Crystal record: Li4Sr3Sn2N6 (C2/m)

This crystal was built from Li4Sr3Ge2N6 (C2/m) by replacing Ge by Sn.

We optimised the atoms and lattice with plane-wave HSE06 in our DFT code, keeping the symmetry. We then ran LAK (VASP) on the result. For comparison we relaxed it with r2SCAN (our DFT code) and the machine-learned potential SevenNet-0.

Computing times, on virtual CPUs of a shared AMD EPYC server
Method | k-points | One run
HSE06 (our DFT code) | 5×5×4 | 43 s on 4 CPUs
r2SCAN (our DFT code) | 5×5×4 | 59 s on 1 CPU
LAK (VASP) | 5×5×4 | not given
DD-r2SCANH (VASP) | 3×3×2 | not given
SevenNet-0 | n/a | under 1 s on 1 CPU
One run is the wall time to compute the 15-atom cell from scratch, at fixed geometry with those k-points, plus any analysis of its bands, orbitals and charges, which differs between methods. One run of DD-r2SCANH (VASP) leaves out the run for its permittivity.

Method | Band gap (eV) | Formation energy (eV/atom) | Volume per atom (Å³) | Harmonic-mean electron mass (m_e)
HSE06 | 2.56 | −0.415 | 14.41 | n/a
r2SCAN | 1.88 | −0.562 | 14.50 | 0.263
SevenNet-0 | n/a | −0.475 | 14.82 | n/a
LAK | 2.25 | n/a | n/a | 0.294

In HSE06 the gap is direct.

At 0 K, HSE06 finds no imaginary vibration at the zone centre, though PBEsol in our DFT code finds it unstable against strain.

data_Li4Sr3Sn2N6
_symmetry_space_group_name_H-M 'C2/m'
_symmetry_Int_Tables_number 12
_cell_length_a 6.149
_cell_length_b 10.832
_cell_length_c 6.504
_cell_angle_alpha 90
_cell_angle_beta 93.53
_cell_angle_gamma 90
loop_
_atom_site_label
_atom_site_fract_x
_atom_site_fract_y
_atom_site_fract_z
Li1 0.3677 0.1935 0.1117
N1 0.2685 0 0.3679
N2 0.207 0.339 0.1906
Sn1 0.6016 0 0.3068
Sr1 0 0 0
Sr2 0 0.1785 0.5

Sn has 4 N at 2.02 to 2.21 Å.